V2NbFe (P4/mmm)

This crystal was built from Ta2NbFe (P4/mmm) by replacing Ta by V.

How was it computed?
We optimised the atoms and lattice with plane-wave r2SCAN in our DFT code, keeping the symmetry. We then ran PBEsol+SOC (VASP) on the result. For comparison we relaxed it with PBEsol (our DFT code).

Computing times, on virtual CPUs of a shared Intel Xeon server
Method | k-points | One run
r2SCAN (our DFT code) | 12×12×6 | 2 min on 2 CPUs
PBEsol (our DFT code) | 12×12×6 | 1.8 min on 1 CPU
PBEsol+SOC (VASP) | 12×12×6 | not given
mBEEF (VASP) | 12×12×6 | not given
r2SCAN (our DFT code, second run) | 12×12×6 | 2.8 min on 2 CPUs
PBEsol+DMFT (w2dynamics) | 18×18×8 | not given
One run is the wall time to compute the 4-atom cell from scratch, at fixed geometry with those k-points, plus any analysis of its bands, orbitals and charges, which differs between methods. DMFT's k-points and times are for primitive cells, which can have fewer atoms, and one run covers its bands and all the iterations of its loop.

r2SCAN tends to overstate a metal's moments. The density of states is a broadened average over interpolated bands, and can be 20% or more from the value at the Fermi level itself. Bulk V2NbFe was computed with parallel spins. At its relaxed geometry under PBEsol, one antiparallel start ends within 15 meV per magnetic atom, so the true order is left open. That test may not hold for r2SCAN, which finds much larger moments.

Where are the atoms?
data_V2NbFe
_symmetry_space_group_name_H-M 'P4/mmm'
_symmetry_Int_Tables_number 123
_cell_length_a 3.052
_cell_length_b 3.052
_cell_length_c 6.145
_cell_angle_alpha 90
_cell_angle_beta 90
_cell_angle_gamma 90
loop_
_atom_site_label
_atom_site_fract_x
_atom_site_fract_y
_atom_site_fract_z
Fe1 0.5 0.5 0.5
Nb1 0.5 0.5 0
V1 0 0 0.2666

What is known of its stability?
At 0 K, r2SCAN finds no imaginary vibration at the zone centre.

What does the calculation predict?
Property | Method and value
Formation energy (eV/atom) | PBEsol gives −0.028
Spin moment per atom (μB) | PBEsol gives 0.08, PBEsol+SOC gives 0.07
Volume per atom (Å³) | PBEsol gives 13.40
Bulk modulus (GPa) | PBEsol gives 200
Density of states at E_F (states/eV per atom) | PBEsol gives 0.92, PBEsol+SOC gives 0.90
Shear modulus (GPa) | PBEsol gives 60

The hybrid HISS in our DFT code has no result, as its electronic state failed the program's own checks. Dynamical mean-field theory (PBEsol+DMFT in w2dynamics; U = 6.6 eV and J = 0.82 eV on Fe d; U = 3 eV and J = 0.48 eV on Nb d; U = 4.9 eV and J = 0.64 eV on V d) describes the paramagnet at 600 K. Such results depend on U and J. The paramagnet is a Fermi liquid. It has a mass enhancement of 1.5 and no large unscreened d moment.